Relaxed structures: CdO

Films of CdO with (11-20) faces were cut to different thicknesses. Each has the bulk's composition, and bare surfaces. The in-plane lattice was held at the bulk's, and all atoms relaxed.

The (11-20) surface of CdO (P63mc), 5.5 Å film, relaxed in PBEsol (VASP):
12
Lattice="5.687 0 0 0 6.3007 0 0 0 16.6377" pbc="T T F"
O 3.546 1.16 6.475
O 0.702 5.141 6.475
Cd 5.601 0.786 6.7
Cd 2.758 5.515 6.7
O 0.722 2.024 8.319
Cd 2.93 2.187 8.319
Cd 0.087 4.114 8.319
O 3.565 4.277 8.319
Cd 5.601 0.786 9.938
Cd 2.758 5.515 9.938
O 3.546 1.16 10.162
O 0.702 5.141 10.162

The (11-20) surface of CdO (P63mc), 7.3 Å film, relaxed in PBEsol (VASP):
16
Lattice="5.687 0 0 0 6.3007 0 0 0 18.4565" pbc="T T F"
O 3.54 1.137 6.45
O 0.697 5.164 6.45
Cd 5.594 0.794 6.771
Cd 2.75 5.507 6.771
Cd 2.903 2.172 8.241
Cd 0.06 4.129 8.241
O 0.698 2.043 8.356
O 3.542 4.258 8.356
O 3.542 1.107 10.1
O 0.698 5.193 10.1
Cd 0.06 0.978 10.216
Cd 2.903 5.322 10.216
Cd 2.75 2.357 11.685
Cd 5.594 3.944 11.685
O 0.697 2.013 12.007
O 3.54 4.287 12.007
